Relaxed structures: BaC2

In BaC2, every Ba atom was replaced by Ca or Sr. Each began in the structure of BaC2, and the atoms and the lattice relaxed within its symmetry.

BaC2 (I4/mmm), unstable to distortion according to a learned potential, relaxed in PBE (GPAW):
{"group": "I4/mmm", "cell": {"a": 4.393, "c": 7.252}, "sites": [["Ba", "2a", 0, 0, 0], ["C", "4e", 0, 0, 0.4129]]}

BaC2 (I4/mmm), unstable to distortion according to a learned potential, relaxed in AM05 (VASP):
{"group": "I4/mmm", "cell": {"a": 4.343, "c": 7.194}, "sites": [["Ba", "2a", 0, 0, 0], ["C", "4e", 0, 0, 0.4122]]}

CaC2 (I4/mmm), relaxed in PBE (GPAW):
{"group": "I4/mmm", "cell": {"a": 3.885, "c": 6.393}, "sites": [["C", "4e", 0, 0, 0.4014], ["Ca", "2a", 0, 0, 0]]}

CaC2 (I4/mmm), relaxed in AM05 (VASP):
{"group": "I4/mmm", "cell": {"a": 3.846, "c": 6.36}, "sites": [["C", "4e", 0, 0, 0.4008], ["Ca", "2a", 0, 0, 0]]}

SrC2 (I4/mmm), relaxed in PBE (GPAW):
{"group": "I4/mmm", "cell": {"a": 4.118, "c": 6.806}, "sites": [["C", "4e", 0, 0, 0.4073], ["Sr", "2a", 0, 0, 0]]}

SrC2 (I4/mmm), held on the lattice of BaC2, relaxed in PBE (GPAW):
{"group": "I4/mmm", "cell": {"a": 4.393, "c": 7.252}, "sites": [["C", "4e", 0, 0, 0.4124], ["Sr", "2a", 0, 0, 0]]}

SrC2 (I4/mmm), held on the lattice of BaC2, relaxed in AM05 (VASP):
{"group": "I4/mmm", "cell": {"a": 4.343, "c": 7.194}, "sites": [["C", "4e", 0, 0, 0.4117], ["Sr", "2a", 0, 0, 0]]}
